Relaxed structures: BaPd2Cd

In BaPd2Cd, a fraction x of the Pd atoms was replaced by Rh. Every composition used one cell of 16 atoms with 8 of these sites, and the atoms and the lattice relaxed.

Ba4Pd5Rh3Cd4 (Cm), relaxed in PBEsol:
{"group": "Cm", "cell": {"a": 11.536, "b": 9.193, "c": 9.339, "beta": 127.47}, "sites": [["Ba", "2a", 0.0648, 0.5, 0.9998], ["Ba", "2a", 0.0691, 0, 0.0028], ["Ba", "4b", 0.1799, 0.2457, 0.4935], ["Cd", "2a", 0.426, 0.5, 0.5008], ["Cd", "2a", 0.4304, 0, 0.5022], ["Cd", "4b", 0.3189, 0.2501, 0.9974], ["Pd", "2a", 0.2101, 0.5, 0.8079], ["Pd", "2a", 0.3966, 0, 0.1886], ["Pd", "2a", 0.3972, 0.5, 0.1907], ["Pd", "4b", 0.0404, 0.2487, 0.6906], ["Rh", "2a", 0.203, 0, 0.8132], ["Rh", "4b", 0.3622, 0.2495, 0.3155]]}

BaPdRhCd (Pmn21), relaxed in r2SCAN:
{"group": "Pmn2_1", "cell": {"a": 4.651, "b": 5.81, "c": 7.572}, "sites": [["Ba", "2a", 0, 0.1253, 0.0052], ["Cd", "2a", 0, 0.3705, 0.5003], ["Pd", "2a", 0, 0.5987, 0.8127], ["Rh", "2a", 0, 0.5815, 0.1817]]}

BaPdRhCd (Pmn21), relaxed in PBEsol:
{"group": "Pmn2_1", "cell": {"a": 4.615, "b": 5.719, "c": 7.484}, "sites": [["Ba", "2a", 0, 0.1252, 0.0055], ["Cd", "2a", 0, 0.3657, 0.5001], ["Pd", "2a", 0, 0.5995, 0.8125], ["Rh", "2a", 0, 0.5835, 0.1818]]}

Ba4PdRh7Cd4 (Cm), relaxed in PBEsol:
{"group": "Cm", "cell": {"a": 11.623, "b": 9.19, "c": 9.425, "beta": 128.02}, "sites": [["Ba", "2a", 0.0606, 0, 0.0035], ["Ba", "2a", 0.0626, 0.5, 0.0053], ["Ba", "4b", 0.1917, 0.2412, 0.5008], ["Cd", "2a", 0.4181, 0.5, 0.4977], ["Cd", "2a", 0.4355, 0, 0.5027], ["Cd", "4b", 0.3184, 0.2509, 0.9987], ["Pd", "2a", 0.203, 0.5, 0.8162], ["Rh", "2a", 0.1913, 0, 0.8167], ["Rh", "2a", 0.3709, 0, 0.1763], ["Rh", "2a", 0.379, 0.5, 0.1874], ["Rh", "4b", 0.0517, 0.2446, 0.676], ["Rh", "4b", 0.3777, 0.2496, 0.3217]]}

BaRh2Cd (Pmmn), relaxed in r2SCAN:
{"group": "Pmmn", "origin": 2, "cell": {"a": 4.618, "b": 7.408, "c": 5.957}, "sites": [["Ba", "2a", 0.25, 0.25, 0.1211], ["Cd", "2b", 0.25, 0.75, 0.3518], ["Rh", "4e", 0.25, 0.0712, 0.568]]}

BaRh2Cd (Pmmn), relaxed in PBEsol:
{"group": "Pmmn", "origin": 2, "cell": {"a": 4.572, "b": 7.259, "c": 5.928}, "sites": [["Ba", "2a", 0.25, 0.25, 0.1245], ["Cd", "2b", 0.25, 0.75, 0.3383], ["Rh", "4e", 0.25, 0.0693, 0.5701]]}
